Crystal record: TiRhAg (C2/c)

TiRhAg was derived from TiRhCu (C2/c) by replacing Cu by Ag.

We optimised the atoms and lattice with plane-wave r2SCAN, keeping the symmetry. For comparison we relaxed it with the hybrid HSE06, PBEsol and the machine-learned potential PET-OMat-S.

Computing times, on virtual CPUs of a shared AMD EPYC server
Method | k-points | One run
r2SCAN | 9×9×8 | 76 s on 1 CPU
PBEsol | 9×9×8 | 64 s on 1 CPU
r2SCAN+SOC | 9×9×8 | 1.7 min on 2 CPUs
HSE06 | 7×7×7 | 54 s on 4 CPUs
PET-OMat-S | n/a | under 1 s on 1 CPU
One run is the wall time to compute the 6-atom cell from scratch, at fixed geometry with those k-points, plus any analysis of its bands, orbitals and charges, which differs between methods.

HSE06 tends to make a metal's bands too wide and its moments too large, so a GGA is often nearer to measurement. The density of states is a broadened average over interpolated bands, and can be 20% or more from the value at the Fermi level itself.

data_TiRhAg
_symmetry_space_group_name_H-M 'C2/c'
_symmetry_Int_Tables_number 15
_cell_length_a 4.94
_cell_length_b 8.224
_cell_length_c 4.886
_cell_angle_alpha 90
_cell_angle_beta 110.45
_cell_angle_gamma 90
loop_
_atom_site_label
_atom_site_fract_x
_atom_site_fract_y
_atom_site_fract_z
Ti1 0 0.1139 0.75
Ag1 0 0.5604 0.25
Rh1 0 0.2136 0.25

At 0 K, r2SCAN finds no imaginary vibration at the zone centre.

Property | r2SCAN | HSE06 | PBEsol | PET-OMat-S
Formation energy (eV/atom) | −0.359 | −0.415 | −0.350 | −0.327
Volume per atom (Å³) | 15.50 | 15.43 | 15.16 | 15.84
Bulk modulus (GPa) | n/a | 172 | 179 | 153
Density of states at E_F (states/eV per atom) | 0.46 | 0.30 | 0.52 | n/a
Shear modulus (GPa) | n/a | 38 | 42 | 31
Debye temperature from elasticity (K) | n/a | 273 | 286 | 248
Highest phonon at Γ (cm⁻¹) | 247 | 253 | 250 | 233

It has no band gap in r2SCAN. It has none in HSE06 either.